Relaxed structures: MgCdZn2O4

Films of MgCdZn2O4 with (11-20) faces were cut to different thicknesses. Each has the bulk's composition, and bare surfaces. Indices refer to the conventional cell of the ordered crystal (P3m1). The in-plane lattice was held at the bulk's, and all atoms relaxed.

The (11-20) surface of MgCdZn2O4 (P3m1), 5.0 Å film, relaxed in PBEsol (Quantum ESPRESSO):
24
Lattice="10.8153 0 0 0 5.7308 0 0 0 16.3144" pbc="T T F"
O 3.641 0.789 6.304
Cd 2.605 2.586 6.485
O 0.543 2.963 6.536
O 8.726 0.966 6.556
Mg 5.487 1.08 6.619
O 6.145 2.874 6.579
Zn 10.554 1.287 6.787
Zn 7.975 2.693 6.787
O 6.117 0.015 8.157
O 0.559 0.112 8.157
O 3.54 3.663 8.157
Mg 5.493 3.854 8.157
O 8.8 3.853 8.157
Zn 10.813 3.951 8.157
Cd 2.796 5.683 8.157
Zn 8.106 5.699 8.157
Zn 10.554 1.287 9.528
Zn 7.975 2.693 9.527
Mg 5.487 1.08 9.695
O 6.145 2.874 9.736
O 8.726 0.966 9.759
Cd 2.605 2.586 9.829
O 0.543 2.963 9.778
O 3.641 0.789 10.01

The (11-20) surface of MgCdZn2O4 (P3m1), 6.6 Å film, relaxed in PBEsol (Quantum ESPRESSO):
32
Lattice="10.8153 0 0 0 5.7308 0 0 0 17.9716" pbc="T T F"
O 3.646 0.815 6.19
Cd 2.621 2.612 6.482
O 8.72 0.977 6.573
Mg 5.478 1.077 6.619
O 0.545 2.923 6.559
O 6.148 2.857 6.614
Zn 10.54 1.265 6.889
Zn 7.97 2.686 6.892
Cd 2.743 5.694 7.968
O 6.101 0.02 8.149
O 3.545 3.693 8.132
Mg 5.501 3.853 8.143
Zn 10.768 3.922 8.104
Zn 8.081 5.706 8.111
O 0.539 0.07 8.181
O 8.769 3.857 8.213
O 3.545 0.828 9.84
Mg 5.501 0.987 9.829
O 8.769 0.992 9.758
O 0.539 2.936 9.791
O 6.101 2.885 9.822
Zn 10.768 1.057 9.867
Zn 8.081 2.841 9.86
Cd 2.743 2.828 10.003
Zn 10.54 4.131 11.083
Zn 7.97 5.552 11.08
O 0.545 0.057 11.412
O 8.72 3.843 11.399
Mg 5.478 3.942 11.353
O 6.148 5.722 11.358
Cd 2.621 5.477 11.489
O 3.646 3.68 11.781

The (11-20) surface of MgCdZn2O4 (P3m1), 8.3 Å film, relaxed in PBEsol (Quantum ESPRESSO):
40
Lattice="10.8153 0 0 0 5.7308 0 0 0 19.6288" pbc="T T F"
O 3.649 0.816 6.159
Cd 2.617 2.613 6.396
O 8.722 0.963 6.607
Mg 5.476 1.069 6.618
O 6.15 2.848 6.605
O 0.546 2.918 6.584
Zn 10.542 1.26 6.894
Zn 7.969 2.676 6.884
O 3.548 3.717 8.026
Cd 2.755 5.725 7.964
Mg 5.502 3.845 8.139
O 6.096 0.012 8.155
O 0.541 0.052 8.189
O 8.762 3.859 8.205
Zn 10.758 3.903 8.152
Zn 8.077 5.712 8.17
O 3.572 0.862 9.814
Mg 5.541 0.983 9.814
O 8.705 0.972 9.814
Zn 10.707 1.003 9.814
Cd 2.668 2.848 9.814
O 0.466 2.908 9.814
O 6.111 2.904 9.814
Zn 8.095 2.878 9.814
O 0.541 0.052 11.44
O 8.762 3.859 11.424
O 6.096 0.012 11.474
Mg 5.502 3.845 11.49
Zn 10.758 3.903 11.477
Zn 8.077 5.712 11.459
O 3.548 3.717 11.603
Cd 2.755 5.725 11.664
Zn 10.542 1.26 12.735
Zn 7.969 2.676 12.744
O 8.722 0.963 13.022
Mg 5.476 1.069 13.01
O 6.15 2.848 13.024
O 0.546 2.918 13.045
Cd 2.617 2.613 13.233
O 3.649 0.816 13.469
